Relaxed structures: RhCo2NiAl4

In RhCo2NiAl4, a fraction x of the Rh atoms was replaced by Pt. Every composition used one cell of 16 atoms with 2 of these sites, and the atoms and the lattice relaxed.

RhCo2NiAl4 (P4/mmm), spin-polarized, relaxed in PBE (Quantum ESPRESSO):
{"group": "P4/mmm", "cell": {"a": 2.915, "c": 11.541}, "sites": [["Al", "2g", 0, 0, 0.1242], ["Al", "2g", 0, 0, 0.3652], ["Co", "2h", 0.5, 0.5, 0.244], ["Ni", "1c", 0.5, 0.5, 0], ["Rh", "1d", 0.5, 0.5, 0.5]]}

PtCo2NiAl4 (P4/mmm), relaxed in PBE (Quantum ESPRESSO):
{"group": "P4/mmm", "cell": {"a": 2.834, "c": 12.454}, "sites": [["Al", "2g", 0, 0, 0.1205], ["Al", "2g", 0, 0, 0.3548], ["Co", "2h", 0.5, 0.5, 0.2375], ["Ni", "1c", 0.5, 0.5, 0], ["Pt", "1d", 0.5, 0.5, 0.5]]}
